Relaxed structures: TaNb2CN2

One point defect at a time was put into TaNb2CN2: Nb vacancy; Ta-on-Nb antisite. The perfect cell has 30 atoms. Its lattice was held, and the atoms relaxed.

TaNb2CN2 (Immm), relaxed in r2SCAN (VASP):
{"group": "Immm", "cell": {"a": 3.134, "b": 4.424, "c": 9.458}, "sites": [["C", "2a", 0, 0, 0], ["N", "4i", 0, 0, 0.3345], ["Nb", "4j", 0, 0.5, 0.3425], ["Ta", "2d", 0, 0.5, 0]]}

A neutral Nb vacancy in TaNb2CN2 (Immm), 30-atom cell, relaxed in r2SCAN (VASP) (doubtful: the cells may differ in a second way, such as a distortion that only some of them made, so their differences needn't come from the stated change):
29
Lattice="4.7014 2.2119 -4.7292 4.7014 2.2119 4.7292 6.2685 -4.4238 0" pbc="T T T"
Ta 7.753 -0.008 -4.666
C 4.695 2.191 -4.691
Nb 9.31 -2.23 -3.283
N 6.195 0.026 -3.157
N 9.447 -0.037 -3.195
Nb 6.362 2.234 -3.21
Nb 7.75 -0.05 -1.627
N 4.716 2.202 -1.564
N 7.874 -2.177 -1.528
Nb 4.739 -0.13 -1.498
N 7.836 2.212 -1.479
Nb 10.97 0 -1.393
Ta 6.268 -2.212 -0.102
C 3.134 0 -0.075
C 6.275 0.021 0.038
C 9.41 -0.02 -0.001
C 12.529 0.02 -0.001
Ta 9.462 2.138 0.038
Ta 6.209 2.285 0.038
Ta 9.485 -2.203 0.063
Nb 7.929 0.018 1.446
N 7.791 -2.175 1.534
Nb 4.608 -0.022 1.519
N 4.774 2.186 1.572
N 7.836 2.212 1.564
Nb 9.488 -2.162 3.103
N 6.254 0.01 3.165
N 9.365 -0.035 3.202
Nb 6.231 2.342 3.232

A neutral Nb vacancy in TaNb2CN2 (Immm), 30-atom cell, relaxed in PBE (VASP) (doubtful: the cells may differ in a second way, such as a distortion that only some of them made, so their differences needn't come from the stated change):
29
Lattice="4.7123 2.2176 -4.73 4.7123 2.2176 4.73 6.2831 -4.4353 0" pbc="T T T"
C 4.704 2.201 -4.705
Nb 9.329 -2.237 -3.264
N 6.218 0.022 -3.153
N 9.462 -0.041 -3.191
Nb 6.342 2.237 -3.211
Nb 7.778 -0.042 -1.617
N 4.724 2.207 -1.57
N 7.876 -2.184 -1.533
Nb 4.734 -0.125 -1.507
N 7.854 2.218 -1.507
Nb 10.995 0 -1.408
Ta 6.283 -2.218 -0.085
C 3.142 0 -0.042
C 6.291 0.016 0.025
C 9.44 -0.014 0.007
C 12.551 0.014 0.007
Ta 9.48 2.157 0.033
Ta 6.227 2.278 0.033
Ta 9.501 -2.203 0.051
Ta 12.49 2.203 0.051
N 7.816 -2.177 1.539
Nb 4.654 -0.019 1.519
Nb 7.949 0.019 1.466
N 4.778 2.196 1.577
N 7.854 2.218 1.564
Nb 9.501 -2.175 3.113
N 6.272 0.011 3.16
N 9.402 -0.034 3.197
Nb 6.261 2.342 3.223

A neutral Ta-on-Nb antisite in TaNb2CN2 (Immm), 30-atom cell, relaxed in r2SCAN (VASP) (doubtful: the cells may differ in a second way, such as a distortion that only some of them made, so their differences needn't come from the stated change):
30
Lattice="4.7014 2.2119 -4.7292 4.7014 2.2119 4.7292 6.2685 -4.4238 0" pbc="T T T"
Nb 6.203 2.224 -3.257
N 6.282 -0.025 -3.162
N 9.346 -0.013 -3.174
Nb 9.496 -2.244 -3.137
N 7.792 -2.263 -1.586
Nb 10.97 0 -1.587
N 7.836 2.212 -1.591
N 11.028 -2.143 -1.511
Nb 4.607 0.129 -1.544
Nb 7.872 -0.035 -1.425
C 6.254 -0.004 -0.065
Ta 6.268 -2.212 0.028
Ta 9.389 -2.22 -0.025
C 9.405 0.004 0.05
C 12.535 -0.004 0.05
Ta 6.295 2.197 -0.007
Ta 9.376 2.227 -0.007
C 3.134 0 0.054
Ta 10.97 0 1.443
Nb 4.767 -0.012 1.472
N 7.836 2.212 1.505
N 7.892 -2.199 1.555
N 10.957 -2.187 1.567
Nb 7.742 0.032 1.592
N 9.446 0.052 3.144
N 6.21 -0.069 3.218
Nb 6.363 2.083 3.186
Nb 9.366 -2.177 3.304
Ta 7.849 0.008 4.704
C 4.716 2.216 4.664

A neutral Ta-on-Nb antisite in TaNb2CN2 (Immm), 30-atom cell, relaxed in PBE (VASP) (doubtful: the cells may differ in a second way, such as a distortion that only some of them made, so their differences needn't come from the stated change):
30
Lattice="4.7123 2.2176 -4.73 4.7123 2.2176 4.73 6.2831 -4.4353 0" pbc="T T T"
Nb 9.472 -2.242 -3.172
N 6.297 -0.022 -3.161
N 9.393 -0.01 -3.171
Nb 6.248 2.229 -3.237
N 7.817 -2.264 -1.586
Nb 10.995 0 -1.559
N 7.854 2.218 -1.586
N 11.023 -2.168 -1.54
Nb 7.883 -0.027 -1.457
Nb 4.662 0.101 -1.526
Ta 6.283 -2.218 0.016
Ta 9.407 -2.218 -0.017
C 3.142 0 0.03
C 6.276 -0.003 -0.033
C 9.431 0.003 0.032
C 12.56 -0.003 0.032
Ta 6.301 2.211 -0.009
Ta 9.407 2.225 -0.009
Nb 4.747 -0.012 1.493
Ta 10.995 0 1.473
N 7.854 2.218 1.54
N 7.885 -2.208 1.559
N 10.981 -2.195 1.57
Nb 7.806 0.024 1.558
N 9.462 0.047 3.144
N 6.255 -0.049 3.19
Nb 6.333 2.117 3.204
Nb 9.395 -2.19 3.273
Ta 7.872 0.001 4.713
C 4.719 2.22 4.697
